Relaxed structures: Ga3NSb2

Films of Ga3NSb2 with (100) faces were cut to different thicknesses. Each has the bulk's composition, and bare surfaces. Indices refer to the conventional cell of the ordered crystal (I-4m2). The in-plane lattice was held at the bulk's, and all atoms relaxed.

Ga3NSb2 (I-4m2), relaxed in PBEsol:
{"group": "I-4m2", "cell": {"a": 3.907, "c": 17.066}, "sites": [["Ga", "2a", 0, 0, 0], ["Ga", "4e", 0, 0, 0.2998], ["N", "2d", 0, 0.5, 0.75], ["Sb", "4f", 0, 0.5, 0.0975]]}

The (100) surface of Ga3NSb2 (I-4m2), 3.9 Å film, relaxed in PBEsol:
12
Lattice="3.9077 0 0 0 17.0622 0 0 0 14.9486" pbc="T T F"
Sb 0 1.189 5.34
Sb 0 7.778 5.824
Ga 1.954 2.724 6.093
Ga 0 5.209 6.426
N 1.954 4.524 6.471
Ga 1.954 8.434 7.375
Ga 0 16.965 7.573
N 0 13.055 8.477
Ga 1.954 13.74 8.523
Ga 0 11.255 8.855
Sb 1.954 16.31 9.125
Sb 1.954 9.72 9.608

The (100) surface of Ga3NSb2 (I-4m2), 5.8 Å film, relaxed in PBEsol:
18
Lattice="3.9077 0 0 0 17.0622 0 0 0 16.8971" pbc="T T F"
Sb 0 1.746 6.04
Sb 0 6.541 6.021
N 0 13.072 6.8
Ga 1.954 13.629 6.784
Ga 1.954 3.187 6.971
Ga 1.954 7.987 6.975
Ga 0 0.578 8.449
N 1.954 4.394 8.449
Ga 0 5.412 8.449
Sb 1.954 10.185 8.449
Ga 0 12.075 8.449
Sb 1.954 15.797 8.449
Ga 1.954 3.187 9.926
Ga 1.954 7.987 9.922
N 0 13.072 10.097
Ga 1.954 13.629 10.113
Sb 0 1.746 10.857
Sb 0 6.541 10.876

The (100) surface of Ga3NSb2 (I-4m2), 7.8 Å film, relaxed in PBEsol:
24
Lattice="3.9077 0 0 0 17.0622 0 0 0 18.8457" pbc="T T F"
Sb 0 2.275 6.112
Sb 0 6.345 6.388
Ga 1.954 13.326 6.538
N 0 12.84 6.639
Ga 1.954 7.877 7.059
Ga 1.954 3.358 7.464
Sb 1.954 15.693 7.795
Ga 0 0.361 7.94
Ga 0 11.816 8.244
Sb 1.954 10.027 8.483
Ga 0 5.464 8.946
N 1.954 4.459 9.014
N 0 12.99 9.832
Ga 1.954 13.995 9.9
Sb 0 1.496 10.363
Ga 1.954 3.285 10.602
Ga 1.954 8.892 10.905
Sb 0 7.162 11.051
Ga 0 11.89 11.381
Ga 0 16.408 11.787
N 1.954 4.309 12.207
Ga 0 4.795 12.307
Sb 1.954 14.877 12.457
Sb 1.954 10.806 12.734
